Relaxed structures: Zn4STe3

The amount of Al in Zn4STe3 was varied, by putting it in place of one Zn atom (site 4 of 4) in cells of 32, 16 and 8 atoms. In each cell the atoms and the lattice relaxed.

Zn4STe3 (Cm), relaxed in r2SCAN:
{"group": "Cm", "cell": {"a": 13.901, "b": 4.206, "c": 7.267, "beta": 100.24}, "sites": [["S", "2a", 0.1892, 0, 0.0642], ["Te", "2a", 0.1869, 0.5, 0.5618], ["Te", "2a", 0.434, 0.5, 0.3011], ["Te", "2a", 0.4398, 0, 0.8216], ["Zn", "2a", 0.0179, 0, 0.0035], ["Zn", "2a", 0.2416, 0.5, 0.2246], ["Zn", "2a", 0.2456, 0, 0.774], ["Zn", "2a", 0.495, 0, 0.4992]]}

Zn4STe3 (Cm), relaxed in PBEsol:
{"group": "Cm", "cell": {"a": 13.796, "b": 4.173, "c": 7.211, "beta": 100.24}, "sites": [["S", "2a", 0.1895, 0, 0.0647], ["Te", "2a", 0.1869, 0.5, 0.5617], ["Te", "2a", 0.434, 0.5, 0.3006], ["Te", "2a", 0.4396, 0, 0.8218], ["Zn", "2a", 0.0182, 0, 0.0034], ["Zn", "2a", 0.2414, 0.5, 0.2242], ["Zn", "2a", 0.2454, 0, 0.7743], ["Zn", "2a", 0.4949, 0, 0.4992]]}

Zn4STe3 (Cm), relaxed in r2SCAN+D4:
{"group": "Cm", "cell": {"a": 13.844, "b": 4.188, "c": 7.236, "beta": 100.24}, "sites": [["S", "2a", 0.1893, 0, 0.0645], ["Te", "2a", 0.1869, 0.5, 0.5617], ["Te", "2a", 0.4339, 0.5, 0.301], ["Te", "2a", 0.4398, 0, 0.8216], ["Zn", "2a", 0.018, 0, 0.0036], ["Zn", "2a", 0.2414, 0.5, 0.2243], ["Zn", "2a", 0.2456, 0, 0.7741], ["Zn", "2a", 0.495, 0, 0.4991]]}

Al substituting for Zn (site 4 of 4) in Zn4STe3 (Cm), 6.25% Al, relaxed in r2SCAN:
32
Lattice="5.6704 -2.1287 7.1952 6.9519 6.3454 -0.0301 -8.2191 2.0858 7.2075" pbc="T T T"
Zn 3.075 2.148 1.536
Te 5.652 6.343 2.152
Zn 6.257 4.224 3.541
Zn -0.707 2.111 3.598
Te 1.913 2.119 4.044
Te 8.836 4.231 4.028
Te 1.909 6.311 4.032
Zn 2.429 -0.021 5.593
Zn -4.52 2.118 5.599
Al 2.414 4.217 5.577
Te 5.07 -0.024 5.901
Te -1.878 2.086 5.918
Te 5.065 4.205 5.89
Zn -7.978 2.092 7.246
Zn 5.905 2.064 7.229
Zn -1.046 4.207 7.211
Zn -1.048 -0.005 7.261
S 8.213 2.106 7.614
S 1.304 4.203 7.61
S 1.258 -0.045 7.653
S -5.675 2.111 7.663
Zn 8.739 4.197 8.726
Zn 1.772 2.036 8.795
Zn 1.783 6.389 8.795
Te 4.368 2.081 9.362
Te -2.563 4.186 9.364
Te 4.379 6.302 9.366
Zn -1.956 2.078 10.793
Zn 4.956 4.186 10.787
Te 0.629 2.07 11.241
Zn 1.152 4.199 12.742
Te 3.794 4.194 13.109

Al substituting for Zn (site 4 of 4) in Zn4STe3 (Cm), 6.25% Al, relaxed in PBEsol:
32
Lattice="5.6347 -2.1143 7.1351 6.901 6.2868 -0.0287 -8.1719 2.082 7.1538" pbc="T T T"
Zn 3.052 2.126 1.519
Te 5.607 6.286 2.133
Zn 6.213 4.185 3.514
Zn -0.707 2.096 3.571
Te 1.896 2.087 3.996
Te 8.779 4.191 3.993
Te 1.888 6.275 3.986
Al 2.385 4.184 5.542
Zn 2.411 -0.018 5.551
Zn -4.496 2.106 5.557
Te 5.038 4.168 5.843
Te 5.033 -0.027 5.851
Te -1.872 2.073 5.871
Zn -1.04 0.002 7.204
Zn 5.867 2.046 7.171
Zn -7.929 2.089 7.192
Zn -1.047 4.179 7.159
S 1.25 -0.039 7.596
S -5.642 2.102 7.605
S 8.159 2.083 7.553
S 1.272 4.173 7.585
Zn 1.758 2.025 8.725
Zn 8.678 4.159 8.651
Zn 1.762 6.335 8.726
Te 4.336 2.064 9.287
Te -2.558 4.16 9.294
Te 4.34 6.254 9.293
Zn -1.949 2.07 10.711
Zn 4.917 4.153 10.702
Te 0.623 2.059 11.15
Zn 1.136 4.171 12.643
Te 3.758 4.163 13.003

Al substituting for Zn (site 4 of 4) in Zn4STe3 (Cm), 6.25% Al, relaxed in r2SCAN+D4:
32
Lattice="5.647 -2.1238 7.1584 6.9178 6.3134 -0.0307 -8.192 2.0889 7.1783" pbc="T T T"
Zn 3.058 2.136 1.526
Te 5.623 6.313 2.142
Zn 6.226 4.202 3.524
Zn -0.708 2.105 3.581
Te 1.903 2.105 4.019
Te 8.798 4.208 4.005
Te 1.895 6.291 4.01
Zn 2.416 -0.02 5.568
Zn -4.506 2.116 5.576
Al 2.396 4.201 5.554
Te 5.046 -0.027 5.87
Te -1.874 2.08 5.891
Te 5.039 4.185 5.86
Zn -1.047 -0.001 7.228
Zn -7.951 2.095 7.217
Zn 5.877 2.054 7.194
Zn -1.05 4.194 7.182
S 1.249 -0.041 7.621
S -5.656 2.108 7.634
S 8.176 2.093 7.578
S 1.287 4.187 7.585
Zn 8.696 4.177 8.682
Zn 1.758 2.033 8.753
Zn 1.763 6.361 8.754
Te 4.344 2.072 9.318
Te -2.563 4.175 9.325
Te 4.349 6.278 9.324
Zn -1.956 2.076 10.745
Zn 4.928 4.169 10.735
Te 0.623 2.066 11.186
Zn 1.138 4.187 12.685
Te 3.77 4.178 13.045

Al substituting for Zn (site 4 of 4) in Zn4STe3 (Cm), 12.5% Al, relaxed in r2SCAN:
16
Lattice="6.907 2.1401 -0.0121 -1.2667 4.2795 7.2293 -1.2686 -4.2745 7.2261" pbc="T T T"
Te 5.602 2.141 2.195
Zn 6.22 0.018 3.581
Te 1.921 2.128 4.064
Al 2.375 0.003 5.619
Zn 2.41 4.278 5.621
Te 5.039 0.002 5.939
Te 5.046 4.283 5.936
Zn -1.061 0.026 7.276
Zn -1.052 4.254 7.294
S 1.28 -0.002 7.658
S 1.252 4.283 7.676
Zn 1.735 -2.178 8.746
Zn 1.767 2.183 8.752
Te 4.374 2.146 9.439
Zn 4.947 -0.009 10.827
Te 0.659 2.158 11.298

Al substituting for Zn (site 4 of 4) in Zn4STe3 (Cm), 12.5% Al, relaxed in PBEsol:
16
Lattice="6.8603 2.121 -0.0145 -1.2602 4.2399 7.1818 -1.2633 -4.2338 7.1777" pbc="T T T"
Te 5.563 2.122 2.17
Zn 6.177 0.02 3.555
Te 1.907 2.117 4.02
Al 2.349 0.006 5.589
Zn 2.392 4.235 5.578
Te 5.01 0.005 5.896
Te 5.008 4.242 5.891
Zn -1.053 0.026 7.231
Zn -1.044 4.215 7.239
S 1.262 0.003 7.64
S 1.245 4.241 7.623
Zn 1.723 -2.159 8.693
Zn 1.754 2.166 8.703
Te 4.333 2.128 9.37
Zn 4.907 -0.008 10.751
Te 0.653 2.132 11.209

Al substituting for Zn (site 4 of 4) in Zn4STe3 (Cm), 12.5% Al, relaxed in r2SCAN+D4:
16
Lattice="6.8728 2.1325 -0.0156 -1.2634 4.2623 7.1939 -1.2657 -4.26 7.1922" pbc="T T T"
Te 5.57 2.133 2.181
Zn 6.186 0.019 3.561
Te 1.912 2.12 4.039
Al 2.362 0.003 5.592
Zn 2.395 4.261 5.589
Te 5.015 0.001 5.911
Te 5.019 4.265 5.906
Zn -1.056 0.024 7.244
Zn -1.05 4.236 7.259
S 1.273 -0.002 7.628
S 1.245 4.264 7.638
Zn 1.717 -2.17 8.7
Zn 1.752 2.174 8.706
Te 4.345 2.137 9.391
Zn 4.916 -0.011 10.771
Te 0.654 2.148 11.238

Al substituting for Zn (site 4 of 4) in Zn4STe3 (Cm), 25% Al, relaxed in r2SCAN:
8
Lattice="0.0003 -4.4855 -0.0006 -6.8034 2.244 0.0683 1.3093 -0.0029 -7.0809" pbc="T T T"
Zn -5.305 -2.244 -6.951
S -2.971 -2.245 -6.602
Zn -2.54 -0.002 -5.68
Te 0.049 -0.002 -4.845
Zn 0.583 -2.244 -3.558
Te -3.601 0 -3.002
Al -3.23 -2.243 -1.57
Te -0.576 -2.243 -1.188

Al substituting for Zn (site 4 of 4) in Zn4STe3 (Cm), 25% Al, relaxed in PBEsol:
8
Lattice="0.0001 -4.4295 -0.0003 -6.7364 2.2158 0.069 1.2975 -0.0024 -7.0637" pbc="T T T"
Zn -5.253 -2.216 -6.937
S -2.941 -2.216 -6.559
Zn -2.517 -0.002 -5.651
Te 0.042 -0.001 -4.844
Zn 0.574 -2.216 -3.553
Te -3.556 0 -3.023
Al -3.206 -2.215 -1.557
Te -0.557 -2.215 -1.19

Al substituting for Zn (site 4 of 4) in Zn4STe3 (Cm), 25% Al, relaxed in r2SCAN+D4:
8
Lattice="-0.0004 -4.4806 0.0007 -6.7632 2.2406 0.0791 1.3141 -0.0007 -7.0249" pbc="T T T"
Zn -5.261 -2.24 -6.883
S -2.937 -2.24 -6.534
Zn -2.522 0 -5.639
Te 0.053 0 -4.802
Zn 0.581 -2.241 -3.531
Te -3.571 -0.001 -2.977
Al -3.208 -2.241 -1.554
Te -0.566 -2.24 -1.17
